Relaxed structures: Y2RhGa6

One point defect at a time was put into Y2RhGa6: Y vacancy; Rh-on-Y antisite. The perfect cell has 27 atoms. Its lattice was held, and the atoms relaxed.

Y2RhGa6 (P-3), relaxed in r2SCAN+SOC:
{"group": "P-3", "cell": {"a": 5.78, "c": 5.669}, "sites": [["Ga", "6g", 0.1753, 0.8241, 0.6794], ["Rh", "1a", 0, 0, 0], ["Y", "2d", "1/3", "2/3", 0.1507]]}

A neutral Y vacancy in Y2RhGa6 (P-3), 27-atom cell, relaxed in r2SCAN:
{"group": "R3", "cell": {"a": 10.012, "c": 17.005}, "sites": [["Ga", "9b", 0.0006, 0.8429, 0.2184], ["Ga", "9b", 0.0197, 0.5125, 0.4329], ["Ga", "9b", 0.1493, 0.3398, 0.1109], ["Ga", "9b", 0.1544, 0.1543, 0.5762], ["Ga", "9b", 0.1604, 0.1589, 0.8925], ["Ga", "9b", 0.166, 0.3463, 0.4394], ["Rh", "9b", 0.0306, 0.6829, 0.0006], ["Y", "3a", 0, 0, 0.0513], ["Y", "3a", 0, 0, 0.3825], ["Y", "9b", 0.0036, 0.3343, 0.9455]]}

A neutral Y vacancy in Y2RhGa6 (P-3), 27-atom cell, relaxed in PBEsol:
{"group": "R3", "cell": {"a": 9.948, "c": 16.861}, "sites": [["Ga", "9b", 0.0007, 0.8452, 0.91], ["Ga", "9b", 0.0211, 0.5118, 0.765], ["Ga", "9b", 0.1483, 0.3395, 0.4449], ["Ga", "9b", 0.1574, 0.1565, 0.5516], ["Ga", "9b", 0.1596, 0.1579, 0.2262], ["Ga", "9b", 0.1662, 0.3463, 0.7724], ["Rh", "9b", 0.0325, 0.6847, 0.3339], ["Y", "3a", 0, 0, 0.3845], ["Y", "3a", 0, 0, 0.7167], ["Y", "9b", 0.0042, 0.3349, 0.2788]]}

A neutral Y vacancy in Y2RhGa6 (P-3), 27-atom cell, relaxed in r2SCAN+SOC:
{"group": "R3", "cell": {"a": 10.011, "c": 17.006}, "sites": [["Ga", "9b", 0.0005, 0.843, 0.2187], ["Ga", "9b", 0.0191, 0.5118, 0.4333], ["Ga", "9b", 0.1494, 0.3394, 0.1108], ["Ga", "9b", 0.1546, 0.1545, 0.5755], ["Ga", "9b", 0.1603, 0.159, 0.8926], ["Ga", "9b", 0.166, 0.3464, 0.4395], ["Rh", "9b", 0.0294, 0.6822, 0.0006], ["Y", "3a", 0, 0, 0.0513], ["Y", "3a", 0, 0, 0.3824], ["Y", "9b", 0.0033, 0.3341, 0.9455]]}

A neutral Rh-on-Y antisite in Y2RhGa6 (P-3), 27-atom cell, relaxed in r2SCAN:
{"group": "R3", "cell": {"a": 10.012, "c": 17.005}, "sites": [["Ga", "9b", 0.0007, 0.478, 0.7795], ["Ga", "9b", 0.0008, 0.8243, 0.5622], ["Ga", "9b", 0.004, 0.8444, 0.8991], ["Ga", "9b", 0.0287, 0.5158, 0.436], ["Ga", "9b", 0.1577, 0.1531, 0.224], ["Ga", "9b", 0.1709, 0.3563, 0.4413], ["Rh", "3a", 0, 0, 0.6633], ["Rh", "9b", 0.0283, 0.681, 0.0047], ["Y", "3a", 0, 0, 0.0563], ["Y", "3a", 0, 0, 0.3902], ["Y", "9b", 0.0066, 0.3396, 0.2832]]}

A neutral Rh-on-Y antisite in Y2RhGa6 (P-3), 27-atom cell, relaxed in PBEsol:
{"group": "R3", "cell": {"a": 9.948, "c": 16.861}, "sites": [["Ga", "9b", 0.0017, 0.8299, 0.8983], ["Ga", "9b", 0.0023, 0.8436, 0.2325], ["Ga", "9b", 0.0346, 0.5194, 0.7664], ["Ga", "9b", 0.1433, 0.3344, 0.4467], ["Ga", "9b", 0.1585, 0.1533, 0.5551], ["Ga", "9b", 0.1702, 0.3551, 0.7744], ["Rh", "3a", 0, 0, 0.0074], ["Rh", "9b", 0.0331, 0.6833, 0.3377], ["Y", "3a", 0, 0, 0.3893], ["Y", "3a", 0, 0, 0.7217], ["Y", "9b", 0.0049, 0.3361, 0.616]]}

A neutral Rh-on-Y antisite in Y2RhGa6 (P-3), 27-atom cell, relaxed in r2SCAN+SOC:
{"group": "R3", "cell": {"a": 10.011, "c": 17.006}, "sites": [["Ga", "9b", 0.0005, 0.4779, 0.7795], ["Ga", "9b", 0.0008, 0.8245, 0.5622], ["Ga", "9b", 0.0039, 0.8444, 0.899], ["Ga", "9b", 0.0285, 0.5157, 0.4361], ["Ga", "9b", 0.1577, 0.1531, 0.2241], ["Ga", "9b", 0.171, 0.3563, 0.4413], ["Rh", "3a", 0, 0, 0.6635], ["Rh", "9b", 0.0282, 0.6812, 0.0047], ["Y", "3a", 0, 0, 0.0562], ["Y", "3a", 0, 0, 0.3901], ["Y", "9b", 0.0064, 0.3395, 0.2832]]}
